Relaxed structures: Mg2SnSiN4

One point defect at a time was put into Mg2SnSiN4: Sn vacancy; Si-on-Sn antisite. The perfect cell has 32 atoms. Its lattice was held, and the atoms relaxed.

A neutral Si-on-Sn antisite in Mg2SnSiN4 (Ama2), 32-atom cell, relaxed in PBEsol (VASP):
32
Lattice="-4.7253 4.7253 0 7.075 2.3497 4.3939 7.075 2.3497 -4.3939" pbc="T T T"
Sn 4.691 4.721 -4.333
N 5.78 3.4 -3.189
N 3.672 6.099 -3.161
Si 4.601 2.449 -2.256
Mg 2.377 4.64 -2.259
Mg 7.072 4.745 -2.107
Si 4.807 7.038 -2.138
N 1.005 6.026 -1.282
N 3.649 3.39 -1.224
N 5.748 6.018 -1.17
N 8.546 3.493 -1.04
N 10.307 5.909 -1.04
Mg 4.691 4.682 -0.05
Mg 2.352 2.352 -0.048
Mg 7.064 7.064 -0.038
Sn -0.011 4.714 0.053
Si 9.427 4.701 0.062
Sn 2.362 7.057 0.061
N 10.641 3.829 1.017
N 8.212 5.574 1.017
N 1.314 3.651 1.209
N 5.999 3.653 1.205
N 3.381 5.679 1.233
N -1.336 5.778 1.209
Si 7.177 4.604 2.137
Mg 4.676 7.138 2.135
Mg 4.706 2.308 2.287
Si 2.246 4.741 2.256
N 6.048 5.752 3.112
N 8.129 3.663 3.17
N 1.305 5.76 3.224
Mg 7.088 2.371 4.344
